Crystal record: Ti6RhNi5 (C2/m)

The starting structure is a calculated one from the Alexandria database (agm006066731).

PBEsol: plane-wave DFT (VASP), gave the structure
MACE-MPA-0: machine-learned potential, relaxed for itself

Computing times, on virtual CPUs of a shared Intel Xeon server
Method | k-points | One run
PBEsol (VASP) | 7×7×8 | 3 min on 8 CPUs
r2SCAN (VASP) | 7×7×8 | 9 min on 16 CPUs
MACE-MPA-0 | n/a | under 1 s on 1 CPU
One run is the wall time to compute the 12-atom cell from scratch, at fixed geometry with those k-points, plus any analysis of its bands, orbitals and charges, which differs between methods.

The properties listed below are for a state with no moment on Ni. The density of states is a broadened average over interpolated bands, and can be 20% or more from the value at the Fermi level itself.

The crystal is monoclinic (C2/m). Its primitive cell in extended XYZ format, in Å:
12
Lattice="6.6827 -2.7802 -0.0049 6.6827 2.7802 -0.0049 -1.363 0 4.276" pbc="T T T"
Ti 6.683 -1.411 -0.005
Ti 6.683 1.411 -0.005
Ti 8.01 -1.398 3.042
Ti 3.992 1.398 1.224
Ti 3.992 -1.398 1.224
Ti 8.01 1.398 3.042
Ni -0.681 0 2.138
Ni 1.847 0 1.031
Ni 10.156 0 3.236
Ni 3.442 0 3.256
Ni 8.561 0 1.01
Rh 6.001 0 2.133

At 0 K, MACE-MPA-0 finds no imaginary vibration in a supercell of 24 atoms.

Property | Method and value
Formation energy (eV/atom) | PBEsol gives −0.448, MACE-MPA-0 gives −0.434
Volume per atom (Å³) | PBEsol gives 13.24, MACE-MPA-0 gives 13.78
Bulk modulus (GPa) | MACE-MPA-0 gives 139
Density of states within 0.4 eV of E_F (states/eV per atom) | PBEsol gives 1.14

It has no band gap in PBEsol, and the states at the Fermi level are mainly Ti d and Ni d.